Relaxed structures: InGaTe2

In InGaTe2, one Ga atom in 8 was replaced by Cu or Se. All runs used one cell of 32 atoms, in which the atoms and the lattice relaxed.

Cu substituting for Ga in InGaTe2 (I4/mcm), 1 in 8, relaxed in r2SCAN (VASP):
{"group": "I-4m2", "cell": {"a": 11.802, "c": 13.694}, "sites": [["Cu", "2c", 0, 0.5, 0.25], ["Ga", "2a", 0, 0, 0], ["Ga", "2b", 0, 0, 0.5], ["Ga", "2d", 0, 0.5, 0.75], ["Ga", "4e", 0, 0, 0.2501], ["Ga", "4f", 0, 0.5, 0.0012], ["In", "8g", 0.2369, 0.2369, 0], ["In", "8h", 0.2298, 0.2702, 0.25], ["Te", "8i", 0, 0.1718, 0.375], ["Te", "8i", 0, 0.1721, 0.8747], ["Te", "8i", 0, 0.3277, 0.125], ["Te", "8i", 0, 0.3285, 0.6241]]}

Cu substituting for Ga in InGaTe2 (I4/mcm), 1 in 8, relaxed in PBEsol (VASP):
{"group": "I-4m2", "cell": {"a": 11.442, "c": 13.465}, "sites": [["Cu", "2c", 0, 0.5, 0.25], ["Ga", "2a", 0, 0, 0], ["Ga", "2b", 0, 0, 0.5], ["Ga", "2d", 0, 0.5, 0.75], ["Ga", "4e", 0, 0, 0.2504], ["Ga", "4f", 0, 0.5, 0.0043], ["In", "8g", 0.2423, 0.2423, 0], ["In", "8h", 0.24, 0.26, 0.25], ["Te", "8i", 0, 0.1799, 0.8743], ["Te", "8i", 0, 0.1799, 0.3756], ["Te", "8i", 0, 0.3208, 0.1271], ["Te", "8i", 0, 0.3209, 0.6241]]}

Cu substituting for Ga in InGaTe2 (I4/mcm), 1 in 8, relaxed in LDA (SIESTA):
{"group": "I-4m2", "cell": {"a": 11.424, "c": 13.412}, "sites": [["Cu", "2c", 0, 0.5, 0.25], ["Ga", "2a", 0, 0, 0], ["Ga", "2b", 0, 0, 0.5], ["Ga", "2d", 0, 0.5, 0.75], ["Ga", "4e", 0, 0, 0.2505], ["Ga", "4f", 0, 0.5, 0.0041], ["In", "8g", 0.2423, 0.2423, 0], ["In", "8h", 0.2399, 0.2601, 0.25], ["Te", "8i", 0, 0.1803, 0.8743], ["Te", "8i", 0, 0.1805, 0.3756], ["Te", "8i", 0, 0.3201, 0.1267], ["Te", "8i", 0, 0.3205, 0.6242]]}

Se substituting for Ga in InGaTe2 (I4/mcm), 1 in 8, relaxed in r2SCAN (VASP):
{"group": "I-4m2", "cell": {"a": 12.029, "c": 13.707}, "sites": [["Ga", "2a", 0, 0, 0], ["Ga", "2b", 0, 0, 0.5], ["Ga", "2d", 0, 0.5, 0.75], ["Ga", "4e", 0, 0, 0.2507], ["Ga", "4f", 0, 0.5, 0.5067], ["In", "8g", 0.2498, 0.2498, 0.5], ["In", "8h", 0.2476, 0.2524, 0.75], ["Se", "2c", 0, 0.5, 0.25], ["Te", "8i", 0, 0.1697, 0.8769], ["Te", "8i", 0, 0.1698, 0.3751], ["Te", "8i", 0, 0.3259, 0.1107], ["Te", "8i", 0, 0.3287, 0.6285]]}

Se substituting for Ga in InGaTe2 (I4/mcm), 1 in 8, relaxed in PBEsol (VASP):
{"group": "I-4m2", "cell": {"a": 11.437, "c": 13.697}, "sites": [["Ga", "2a", 0, 0, 0], ["Ga", "2b", 0, 0, 0.5], ["Ga", "2d", 0, 0.5, 0.75], ["Ga", "4e", 0, 0, 0.2509], ["Ga", "4f", 0, 0.5, 0.5058], ["In", "8g", 0.2489, 0.2489, 0.5], ["In", "8h", 0.2477, 0.2523, 0.25], ["Se", "2c", 0, 0.5, 0.25], ["Te", "8i", 0, 0.18, 0.8767], ["Te", "8i", 0, 0.1813, 0.3758], ["Te", "8i", 0, 0.3143, 0.1108], ["Te", "8i", 0, 0.3181, 0.6288]]}

Se substituting for Ga in InGaTe2 (I4/mcm), 1 in 8, relaxed in LDA (GPAW):
{"group": "I-4m2", "cell": {"a": 11.283, "c": 13.544}, "sites": [["Ga", "2a", 0, 0, 0], ["Ga", "2b", 0, 0, 0.5], ["Ga", "2d", 0, 0.5, 0.75], ["Ga", "4e", 0, 0, 0.2513], ["Ga", "4f", 0, 0.5, 0.5055], ["In", "8g", 0.2488, 0.2488, 0.5], ["In", "8h", 0.2476, 0.2524, 0.25], ["Se", "2c", 0, 0.5, 0.25], ["Te", "8i", 0, 0.1807, 0.8763], ["Te", "8i", 0, 0.1825, 0.3759], ["Te", "8i", 0, 0.3131, 0.1109], ["Te", "8i", 0, 0.3171, 0.6286]]}
